Na4H4ClF7 (Cm)

Na4H4ClF7 was modelled from NaHF2 (Pnnm) by replacing 12.5% of the F by Cl in an ordered pattern.

HSE06: hybrid DFT (VASP), gave the structure
r2SCAN: meta-GGA DFT (VASP), relaxed for itself
PET-MAD-S 1.6+D3(BJ): machine-learned potential, relaxed for itself

Computing times, on virtual CPUs of a shared Intel Xeon server
Method | k-points | One run
HSE06 (VASP) | 3×3×3 | 5.6 min on 16 CPUs
r2SCAN (VASP) | 5×5×5 | 4.3 min on 8 CPUs
PET-MAD-S 1.6+D3(BJ) | n/a | under 1 s on 1 CPU
One run is the wall time to compute the 16-atom cell from scratch, at fixed geometry with those k-points, plus any analysis of its bands, orbitals and charges, which differs between methods. Semilocal runs correct the energies, forces and stresses of HSE06 (VASP) for a coarse k-mesh, and a single run's time leaves them out.

The HSE06 k-mesh is coarse, which can put its gap about 0.05 eV off.

The crystal is monoclinic (Cm). Its primitive cell in extended XYZ format, in Å:
16
Lattice="-4.8268 -0.1116 -3.534 4.8268 0.1116 -3.534 -0.132 -5.8482 -3.534" pbc="T T T"
H -0.39 -2.531 -3.534
H 0.085 -2.999 -7.068
H 2.4 0.013 -5.301
H -2.427 -0.099 -5.301
Cl 0.783 -3.707 -3.534
F 1.043 -3.556 -7.068
F -0.926 -2.428 -7.068
F -1.183 -1.882 -3.534
F -1.624 -5.306 -5.286
F -1.624 -5.306 -8.85
F 1.474 -0.664 -1.801
F 1.474 -0.664 -5.267
Na -0.099 -0.297 -7.068
Na -0.065 -5.686 -7.068
Na -2.335 -2.968 -5.258
Na 2.491 -2.857 -5.344

Method | Band gap (eV) | Formation energy (eV/atom) | Volume per atom (Å³) | Bulk modulus (GPa)
HSE06 | 7.39 | −2.177 | 12.46 | n/a
r2SCAN | 6.65 | −2.252 | 11.77 | n/a
PET-MAD-S 1.6+D3(BJ) | n/a | −2.274 | 11.76 | 32

In HSE06 the gap is nearly direct in this ordered cell; the conduction edge is mainly Na s and F s.

At 0 K, PET-MAD-S 1.6+D3(BJ) finds no imaginary vibration at the zone centre. Its HSE06 energy of mixing from NaHF2 and NaHCl2 in the Pnnm structure is +20 meV/atom.